Relaxed structures: Co2FeSi

The amount of Ge in Co2FeSi was varied, by putting it in place of one Si atom in cells of 32 and 16 atoms. In each cell the atoms and the lattice relaxed.

Ge substituting for Si in Co2FeSi (Fm-3m), 12.5% Ge, spin-polarized, relaxed in PBE (Quantum ESPRESSO):
{"group": "Fm-3m", "cell": {"a": 11.283}, "sites": [["Co", "32f", 0.1248, 0.1248, 0.1248], ["Co", "32f", 0.1266, 0.1266, 0.3734], ["Fe", "8c", 0.25, 0.25, 0.25], ["Fe", "24e", 0, 0, 0.2492], ["Ge", "4b", 0, 0, 0.5], ["Si", "4a", 0, 0, 0], ["Si", "24d", 0, 0.25, 0.25]]}

Ge substituting for Si in Co2FeSi (Fm-3m), 25% Ge, spin-polarized, relaxed in PBE (Quantum ESPRESSO):
{"group": "Pm-3m", "cell": {"a": 5.655}, "sites": [["Co", "8g", 0.2471, 0.2471, 0.2471], ["Fe", "1a", 0, 0, 0], ["Fe", "3c", 0, 0.5, 0.5], ["Ge", "1b", 0.5, 0.5, 0.5], ["Si", "3d", 0, 0, 0.5]]}

Ge substituting for Si in Co2FeSi (Fm-3m), 25% Ge, spin-polarized, relaxed in PBEsol (GPAW):
{"group": "Pm-3m", "cell": {"a": 5.588}, "sites": [["Co", "8g", 0.2472, 0.2472, 0.2472], ["Fe", "1a", 0, 0, 0], ["Fe", "3c", 0, 0.5, 0.5], ["Ge", "1b", 0.5, 0.5, 0.5], ["Si", "3d", 0, 0, 0.5]]}
